Relaxed structures: La2MnIr3Si4

One point defect at a time was put into La2MnIr3Si4: Si vacancy (site 2 of 3); Mn-on-La antisite; Ir vacancy (4-fold site). The perfect cell has 30 atoms. Its lattice was held, and the atoms relaxed.

La2MnIr3Si4 (P-4m2), spin-polarized, relaxed in r2SCAN:
{"group": "P-4m2", "cell": {"a": 4.207, "c": 10.09}, "sites": [["Ir", "1b", 0.5, 0.5, 0], ["Ir", "2g", 0, 0.5, 0.622], ["La", "2g", 0, 0.5, 0.2558], ["Mn", "1a", 0, 0, 0], ["Si", "1c", 0.5, 0.5, 0.5], ["Si", "1d", 0, 0, 0.5], ["Si", "2g", 0, 0.5, 0.8668]]}

La2MnIr3Si4 (P-4m2), spin-polarized, relaxed in PBEsol:
{"group": "P-4m2", "cell": {"a": 4.148, "c": 9.999}, "sites": [["Ir", "1b", 0.5, 0.5, 0], ["Ir", "2g", 0, 0.5, 0.6254], ["La", "2g", 0, 0.5, 0.2529], ["Mn", "1a", 0, 0, 0], ["Si", "1c", 0.5, 0.5, 0.5], ["Si", "1d", 0, 0, 0.5], ["Si", "2g", 0, 0.5, 0.872]]}

A neutral Si vacancy (site 2 of 3) in La2MnIr3Si4 (P-4m2), 30-atom cell, spin-polarized, relaxed in r2SCAN:
{"group": "C222", "cell": {"a": 5.95, "b": 17.849, "c": 10.09}, "sites": [["Ir", "2b", 0, 0.5, 0], ["Ir", "4g", 0, 0.167, 0], ["Ir", "4k", 0.25, 0.25, 0.6167], ["Ir", "8l", 0.2448, 0.0807, 0.3804], ["La", "4k", 0.25, 0.25, 0.2583], ["La", "8l", 0.2466, 0.4168, 0.7426], ["Mn", "2a", 0, 0, 0], ["Mn", "4g", 0, 0.333, 0], ["Si", "2c", 0, 0.5, 0.5], ["Si", "4h", 0, 0.1633, 0.5], ["Si", "4h", 0, 0.3365, 0.5], ["Si", "4k", 0.25, 0.25, 0.8643], ["Si", "8l", 0.2495, 0.084, 0.1344]]}

A neutral Si vacancy (site 2 of 3) in La2MnIr3Si4 (P-4m2), 30-atom cell, spin-polarized, relaxed in PBEsol:
{"group": "C222", "cell": {"a": 5.867, "b": 17.6, "c": 9.999}, "sites": [["Ir", "2b", 0, 0.5, 0], ["Ir", "4g", 0, 0.1671, 0], ["Ir", "4k", 0.25, 0.25, 0.6187], ["Ir", "8l", 0.2371, 0.0776, 0.3784], ["La", "4k", 0.25, 0.25, 0.2571], ["La", "8l", 0.2447, 0.4163, 0.7466], ["Mn", "2a", 0, 0, 0], ["Mn", "4g", 0, 0.3332, 0], ["Si", "2c", 0, 0.5, 0.5], ["Si", "4h", 0, 0.1636, 0.5], ["Si", "4h", 0, 0.3382, 0.5], ["Si", "4k", 0.25, 0.25, 0.8693], ["Si", "8l", 0.2484, 0.0837, 0.1297]]}

A neutral Mn-on-La antisite in La2MnIr3Si4 (P-4m2), 30-atom cell, spin-polarized, relaxed in r2SCAN:
30
Lattice="-4.2072 4.2072 0 -4.2072 -8.4143 0 0 0 10.0901" pbc="T T T"
Mn -4.181 -4.192 0.003
Ir -2.129 -2.119 0.017
Mn -4.26 -0.016 0.007
Mn -4.229 -8.357 0.129
Ir -6.27 -6.312 0.094
Ir -6.368 -2.112 0.087
Si -6.244 -4.215 1.362
Si -2.142 -4.214 1.394
Si -2.181 -0.02 1.367
Mn -4.206 -5.783 2.303
La -4.241 -2.103 2.61
La -4.222 2.069 2.598
Ir -6.33 -4.263 3.786
Ir -2.196 -4.291 3.83
Ir -2.029 0.048 3.802
Si -4.273 -4.313 5.039
Si -6.416 -2.183 5.038
Si -2.108 -2.095 5.013
Si -4.192 0 5.019
Si -4.188 -8.371 5.065
Si -6.267 -6.314 5.066
Ir -4.24 -2.144 6.213
Ir -4.205 2.11 6.269
Ir -4.233 -6.332 6.382
La -2.106 -4.199 7.482
La -2.13 -0.02 7.535
La -6.326 -4.218 7.568
Si -4.252 -2.104 8.745
Si -4.216 -6.309 8.798
Si -4.198 2.111 8.803

A neutral Mn-on-La antisite in La2MnIr3Si4 (P-4m2), 30-atom cell, spin-polarized, relaxed in PBEsol:
30
Lattice="-4.1484 4.1484 0 -4.1484 -8.2968 0 0 0 9.9995" pbc="T T T"
Ir -2.083 -2.067 0.011
Mn -4.162 0 0.024
Mn -4.157 -4.146 0.05
Ir -6.274 -2.08 0.078
Mn -0.024 0.022 0.093
Ir -2.056 2.054 0.088
Si -6.189 -4.156 1.294
Si -2.121 -4.14 1.29
Si -2.107 -0.014 1.333
Mn -4.164 -5.654 2.16
La -4.185 -2.069 2.546
La -4.156 2.067 2.557
Ir -6.192 -4.219 3.728
Ir -2.194 -4.244 3.725
Ir -2.018 0.043 3.765
Si -6.164 -6.231 5.039
Si -4.185 -4.244 5.031
Si -8.253 -4.101 4.998
Si -6.318 -2.15 4.982
Si -2.1 -2.105 4.959
Si -4.183 -0.003 4.961
Ir -4.194 -2.102 6.204
Ir -4.156 2.085 6.225
Ir -4.15 -6.252 6.378
La -6.229 -4.161 7.541
La -2.084 -4.152 7.482
La -2.1 -0.021 7.478
Si -4.166 -6.198 8.801
Si -4.189 -2.099 8.756
Si -4.134 2.083 8.757

A neutral Ir vacancy (4-fold site) in La2MnIr3Si4 (P-4m2), 30-atom cell, spin-polarized, relaxed in r2SCAN:
{"group": "C222", "cell": {"a": 5.95, "b": 17.849, "c": 10.09}, "sites": [["Ir", "4g", 0, 0.1688, 0], ["Ir", "4k", 0.25, 0.25, 0.6162], ["Ir", "8l", 0.248, 0.082, 0.3764], ["La", "4k", 0.25, 0.25, 0.2619], ["La", "8l", 0.2435, 0.4173, 0.7498], ["Mn", "2a", 0, 0, 0], ["Mn", "4g", 0, 0.327, 0], ["Si", "2c", 0, 0.5, 0.5], ["Si", "2d", 0, 0, 0.5], ["Si", "4h", 0, 0.1635, 0.5], ["Si", "4h", 0, 0.3364, 0.5], ["Si", "4k", 0.25, 0.25, 0.859], ["Si", "8l", 0.2343, 0.0899, 0.1361]]}

A neutral Ir vacancy (4-fold site) in La2MnIr3Si4 (P-4m2), 30-atom cell, spin-polarized, relaxed in PBEsol:
{"group": "C222", "cell": {"a": 5.867, "b": 17.6, "c": 9.999}, "sites": [["Ir", "4g", 0, 0.1688, 0], ["Ir", "4k", 0.25, 0.25, 0.6181], ["Ir", "8l", 0.2497, 0.4187, 0.3708], ["La", "4k", 0.25, 0.25, 0.2592], ["La", "8l", 0.2481, 0.4167, 0.7544], ["Mn", "2a", 0, 0, 0], ["Mn", "4g", 0, 0.327, 0], ["Si", "2c", 0, 0.5, 0.5], ["Si", "2d", 0, 0, 0.5], ["Si", "4h", 0, 0.1623, 0.5], ["Si", "4h", 0, 0.3373, 0.5], ["Si", "4k", 0.25, 0.25, 0.864], ["Si", "8l", 0.2485, 0.0873, 0.1251]]}
